Relaxed structures: Ge6C

One point defect at a time was put into Ge6C: Ge vacancy (site 2 of 12); C interstitial. The perfect cell has 42 atoms. Its lattice was held, and the atoms relaxed.

Ge6C (R3m), relaxed in r2SCAN:
{"group": "R3m", "cell": {"a": 3.818, "c": 65.693}, "sites": [["C", "3a", 0, 0, 0.1427], ["C", "3a", 0, 0, 0.284], ["Ge", "3a", 0, 0, 0.1125], ["Ge", "3a", 0, 0, 0.2537], ["Ge", "3a", 0, 0, 0.3948], ["Ge", "3a", 0, 0, 0.4318], ["Ge", "3a", 0, 0, 0.536], ["Ge", "3a", 0, 0, 0.573], ["Ge", "3a", 0, 0, 0.6771], ["Ge", "3a", 0, 0, 0.7143], ["Ge", "3a", 0, 0, 0.8182], ["Ge", "3a", 0, 0, 0.8556], ["Ge", "3a", 0, 0, 0.9595], ["Ge", "3a", 0, 0, 0.9968]]}

Ge6C (R3m), relaxed in PBEsol:
{"group": "R3m", "cell": {"a": 3.808, "c": 65.799}, "sites": [["C", "3a", 0, 0, 0.1429], ["C", "3a", 0, 0, 0.2841], ["Ge", "3a", 0, 0, 0.1127], ["Ge", "3a", 0, 0, 0.254], ["Ge", "3a", 0, 0, 0.3949], ["Ge", "3a", 0, 0, 0.4318], ["Ge", "3a", 0, 0, 0.536], ["Ge", "3a", 0, 0, 0.5729], ["Ge", "3a", 0, 0, 0.6771], ["Ge", "3a", 0, 0, 0.7142], ["Ge", "3a", 0, 0, 0.8181], ["Ge", "3a", 0, 0, 0.8554], ["Ge", "3a", 0, 0, 0.9593], ["Ge", "3a", 0, 0, 0.9966]]}

A neutral Ge vacancy (site 2 of 12) in Ge6C (R3m), 42-atom cell, relaxed in r2SCAN:
41
Lattice="-5.7271 -3.3066 0 5.7271 -3.3066 0 1.909 1.1022 21.8978" pbc="T T T"
Ge 2.275 -3.521 0.014
Ge -1.912 -2.883 0.014
Ge -0.372 -0.215 0.009
Ge 2.083 -3.409 2.524
Ge -1.91 -3.104 2.524
Ge -0.18 -0.104 2.522
C 3.816 -2.388 3.187
C -3.659 -2.112 3.188
C -0.16 -2.115 3.187
Ge -3.788 -2.187 5.145
Ge -0.03 -2.187 5.145
Ge 3.818 -2.239 5.145
Ge 0 -4.409 6.082
Ge 1.909 -1.102 6.082
Ge -1.909 -1.102 6.196
Ge 0 -4.408 8.541
Ge 1.909 -1.102 8.541
Ge -1.908 -1.102 8.621
Ge -1.909 -3.322 9.493
Ge 1.895 -3.298 9.493
Ge 0.015 0.008 9.494
Ge -1.909 -3.317 11.966
Ge 1.9 -3.301 11.966
Ge 0.01 0.006 11.969
C -3.809 -2.199 12.564
C 0.002 -2.217 12.564
C 3.808 -2.196 12.564
Ge -3.812 -2.201 14.559
Ge 0 -2.207 14.559
Ge 3.816 -2.203 14.559
Ge 0.001 -4.422 15.519
Ge -1.896 -1.094 15.523
Ge 1.898 -1.094 15.519
Ge 0.002 -4.494 17.966
Ge -1.832 -1.058 17.969
Ge 1.836 -1.058 17.966
Ge -1.907 -3.306 18.811
Ge 1.91 -3.305 18.811
Ge 0.003 0.002 19.2
Ge -1.911 -3.308 21.258
Ge 1.907 -3.307 21.258

A neutral Ge vacancy (site 2 of 12) in Ge6C (R3m), 42-atom cell, relaxed in PBEsol:
41
Lattice="-5.7119 -3.2977 0 5.7119 -3.2977 0 1.904 1.0992 21.933" pbc="T T T"
Ge 2.301 -3.531 0.025
Ge -1.907 -2.837 0.025
Ge -0.398 -0.23 0.024
Ge 1.985 -3.347 2.53
Ge -1.906 -3.203 2.53
Ge -0.084 -0.049 2.53
C 3.806 -2.266 3.162
C -3.751 -2.165 3.162
C -0.06 -2.166 3.162
Ge -3.803 -2.196 5.134
Ge -0.006 -2.196 5.133
Ge 3.807 -2.205 5.133
Ge -0.001 -4.397 6.12
Ge -1.904 -1.099 6.147
Ge 1.903 -1.1 6.12
Ge 0 -4.397 8.566
Ge -1.904 -1.099 8.587
Ge 1.904 -1.099 8.566
Ge -1.904 -3.302 9.517
Ge 1.9 -3.296 9.517
Ge 0.004 0.002 9.519
Ge -1.904 -3.3 11.993
Ge 1.902 -3.296 11.993
Ge 0.003 0.002 11.998
C -3.796 -2.192 12.57
C 0 -2.212 12.57
C 3.797 -2.192 12.57
Ge -3.803 -2.195 14.561
Ge 0 -2.202 14.561
Ge 3.806 -2.197 14.561
Ge 0.001 -4.41 15.551
Ge -1.891 -1.092 15.553
Ge 1.893 -1.092 15.551
Ge 0.001 -4.527 17.998
Ge -1.789 -1.033 18
Ge 1.792 -1.033 17.998
Ge -1.903 -3.297 18.846
Ge 1.905 -3.297 18.846
Ge 0.002 0.001 19.359
Ge -1.904 -3.3 21.305
Ge 1.902 -3.297 21.305

A neutral C interstitial in Ge6C (R3m), 42-atom cell, relaxed in r2SCAN:
43
Lattice="-5.7271 -3.3066 0 5.7271 -3.3066 0 1.909 1.1022 21.8978" pbc="T T T"
Ge -1.949 -3.335 0.191
Ge 1.886 -3.34 0.191
Ge -0.027 -0.036 0.19
Ge -1.938 -3.342 2.65
Ge -0.021 -0.041 2.649
Ge 1.892 -3.346 2.651
C -3.837 -2.249 3.231
C -0.024 -2.241 3.21
C 3.8 -2.244 3.229
Ge 3.803 -2.25 5.222
Ge -3.832 -2.246 5.224
Ge -0.023 -2.244 5.196
Ge -0.013 -4.437 6.137
Ge 1.882 -1.156 6.135
Ge -1.918 -1.149 6.153
Ge 0.033 -4.426 8.572
Ge 1.893 -1.203 8.569
Ge -1.946 -1.133 8.597
Ge -1.933 -3.375 9.433
Ge 0.002 -0.027 9.436
Ge 1.916 -3.363 9.612
Ge -2.31 -3.639 11.847
Ge 5.769 -2.879 11.851
Ge 2.128 -3.485 12.122
C -0.907 -2.457 12.542
C -3.793 -2.345 12.454
C 3.908 -2.237 12.455
C -0.277 -1.377 12.562
Ge -3.798 -2.264 14.449
Ge 3.839 -2.265 14.45
Ge -0.038 -2.226 14.609
Ge 0.016 -4.495 15.376
Ge 1.954 -1.143 15.38
Ge 3.77 -4.429 15.46
Ge -0.029 -4.425 17.827
Ge 1.867 -1.142 17.829
Ge 3.756 -4.422 17.881
Ge -1.95 -3.338 18.731
Ge -0.036 -0.022 18.73
Ge 1.855 -3.324 18.779
Ge -1.94 -3.344 21.181
Ge 1.873 -3.335 21.214
Ge -0.026 -0.03 21.18

A neutral C interstitial in Ge6C (R3m), 42-atom cell, relaxed in PBEsol:
43
Lattice="-5.7119 -3.2977 0 5.7119 -3.2977 0 1.904 1.0992 21.933" pbc="T T T"
Ge -1.947 -3.325 0.204
Ge 1.882 -3.331 0.206
Ge -0.027 -0.037 0.204
Ge -1.939 -3.33 2.667
Ge 1.882 -3.334 2.669
Ge -0.026 -0.039 2.666
C -3.831 -2.24 3.231
C -0.032 -2.231 3.208
C 3.786 -2.235 3.227
Ge -3.827 -2.236 5.222
Ge -0.033 -2.232 5.192
Ge 3.787 -2.241 5.219
Ge -0.019 -4.419 6.149
Ge 1.869 -1.151 6.147
Ge -1.922 -1.14 6.175
Ge 0.031 -4.403 8.582
Ge 3.748 -4.415 8.621
Ge 1.877 -1.203 8.579
Ge -1.937 -3.363 9.45
Ge -0.006 -0.02 9.452
Ge 1.891 -3.343 9.668
Ge -2.31 -3.633 11.863
Ge 5.753 -2.863 11.866
Ge 2.12 -3.475 12.181
C -3.78 -2.332 12.467
C 3.893 -2.236 12.468
C -0.904 -2.46 12.562
C -0.268 -1.369 12.578
Ge -3.766 -2.268 14.459
Ge 3.847 -2.273 14.46
Ge -0.007 -2.238 14.586
Ge 0.036 -4.497 15.399
Ge 1.971 -1.151 15.402
Ge -1.921 -1.138 15.476
Ge -0.026 -4.412 17.847
Ge 1.861 -1.142 17.849
Ge 3.746 -4.41 17.897
Ge -1.944 -3.33 18.763
Ge 1.851 -3.316 18.818
Ge -0.035 -0.022 18.763
Ge -1.935 -3.337 21.213
Ge -0.025 -0.03 21.213
Ge 1.868 -3.326 21.252
